Relaxed structures: Pb2Ge3C

Hydrostatic pressure was applied to Pb2Ge3C. The atoms and the lattice relaxed at each pressure.

Pb2Ge3C (Cm), at 2 GPa, relaxed in r2SCAN (VASP):
{"group": "Cm", "cell": {"a": 13.302, "b": 4.008, "c": 5.783, "beta": 114.96}, "sites": [["C", "2a", 0.321, 0.5, 0.59], ["Ge", "2a", 0.0104, 0.5, 0.2845], ["Ge", "2a", 0.1699, 0, 0.8836], ["Ge", "2a", 0.1893, 0.5, 0.6597], ["Pb", "2a", 0.3268, 0, 0.3744], ["Pb", "2a", 0.4826, 0.5, 0.9579]]}

Pb2Ge3C (Cm), at 2 GPa, relaxed in PBEsol (VASP):
{"group": "Cm", "cell": {"a": 13.288, "b": 3.973, "c": 5.78, "beta": 115.03}, "sites": [["C", "2a", 0.3213, 0.5, 0.589], ["Ge", "2a", 0.0105, 0.5, 0.2872], ["Ge", "2a", 0.1695, 0, 0.8839], ["Ge", "2a", 0.1903, 0.5, 0.6598], ["Pb", "2a", 0.3264, 0, 0.3743], ["Pb", "2a", 0.4819, 0.5, 0.9558]]}

Pb2Ge3C (Cm), at 4 GPa, relaxed in r2SCAN (VASP):
{"group": "Cm", "cell": {"a": 13.185, "b": 3.974, "c": 5.728, "beta": 114.93}, "sites": [["C", "2a", 0.3212, 0.5, 0.5891], ["Ge", "2a", 0.0104, 0.5, 0.2847], ["Ge", "2a", 0.1699, 0, 0.884], ["Ge", "2a", 0.1892, 0.5, 0.66], ["Pb", "2a", 0.3267, 0, 0.3739], ["Pb", "2a", 0.4826, 0.5, 0.9582]]}

Pb2Ge3C (Cm), at 4 GPa, relaxed in PBEsol (VASP):
{"group": "Cm", "cell": {"a": 13.169, "b": 3.938, "c": 5.724, "beta": 114.98}, "sites": [["C", "2a", 0.3215, 0.5, 0.5882], ["Ge", "2a", 0.0106, 0.5, 0.2875], ["Ge", "2a", 0.1694, 0, 0.8843], ["Ge", "2a", 0.1902, 0.5, 0.6603], ["Pb", "2a", 0.3263, 0, 0.3736], ["Pb", "2a", 0.4819, 0.5, 0.9561]]}

Pb2Ge3C (Cm), at 8 GPa, relaxed in r2SCAN (VASP):
{"group": "Cm", "cell": {"a": 12.992, "b": 3.915, "c": 5.636, "beta": 114.87}, "sites": [["C", "2a", 0.3215, 0.5, 0.5877], ["Ge", "2a", 0.0104, 0.5, 0.2854], ["Ge", "2a", 0.1698, 0, 0.8845], ["Ge", "2a", 0.1891, 0.5, 0.6607], ["Pb", "2a", 0.3266, 0, 0.3731], ["Pb", "2a", 0.4826, 0.5, 0.9586]]}

Pb2Ge3C (Cm), at 8 GPa, relaxed in PBEsol (VASP):
{"group": "Cm", "cell": {"a": 12.97, "b": 3.881, "c": 5.63, "beta": 114.91}, "sites": [["C", "2a", 0.3219, 0.5, 0.5867], ["Ge", "2a", 0.0107, 0.5, 0.2883], ["Ge", "2a", 0.1692, 0, 0.8848], ["Ge", "2a", 0.1902, 0.5, 0.661], ["Pb", "2a", 0.3262, 0, 0.3725], ["Pb", "2a", 0.4819, 0.5, 0.9567]]}
